Computed properties of Ru3Pd (Pm-3m)

Ru3Pd was modelled from Pd (Fm-3m) by replacing 75% of the Pd by Ru in an ordered pattern.

We optimised the atoms and lattice with plane-wave PBEsol in VASP, keeping the symmetry. For comparison we relaxed it with the machine-learned potential PET-OMAD-S and PBE (GPAW).

Computing times, on virtual CPUs of a shared server
Method | k-points | One run
PBEsol (VASP) | 10×10×10 | not given
PBE (GPAW) | 10×10×10 | 76 s on 2 CPUs
rSCAN (VASP) | 10×10×10 | not given
PET-OMAD-S | n/a | under 1 s on 1 CPU
One run is the wall time to compute the 4-atom cell from scratch, at fixed geometry with those k-points, plus any analysis of its bands, orbitals and charges, which differs between methods.

The thermal expansion is from quasi-harmonic theory to first order, for the perfect crystal. Against 85 measured crystals, PBEsol's mean coefficient was typically 8% off in insulators and 12% in metals, mostly too low, and one time in ten a quarter off or more. The phonons were computed in supercells, with k-meshes of their own and a smearing of 0.3 eV. The learned potential's expansion is only a rough guide: typically 10% off PBEsol's, and at times a third or more. A metal's electrons add a small part, which the learned potential leaves out. The heat capacity is that of harmonic phonons and any free electrons at the static lattice, with the work of expansion. Against 97 measured crystals, PBEsol's heat capacity was typically 1.5% off, and one time in ten 5% or more.

The crystal is cubic (Pm-3m). Its primitive cell in extended XYZ format, in Å:
4
Lattice="0 -3.7874 0 -3.7874 0 0 0 0 -3.7874" pbc="T T T"
Ru 0 0 0
Ru -1.894 0 -1.894
Ru 0 -1.894 -1.894
Pd -1.894 -1.894 0

Property | PBEsol | PET-OMAD-S | PBE
Formation energy (eV/atom) | 0.230 | 0.267 | 0.231
Volume per atom (Å³) | 13.58 | 13.60 | 14.08
Mean linear thermal expansion coefficient at 300 K (10⁻⁶/K) | 8.32 | 9.10 | n/a
Heat capacity at constant pressure at 300 K (J/(K·mol of atoms)) | 24.8 | 24.1 | n/a

It has no band gap in PBEsol, and the states at the Fermi level are mainly Ru d.

At 0 K, PBEsol finds no imaginary vibration at the zone centre. In PBEsol it is unstable against its elements.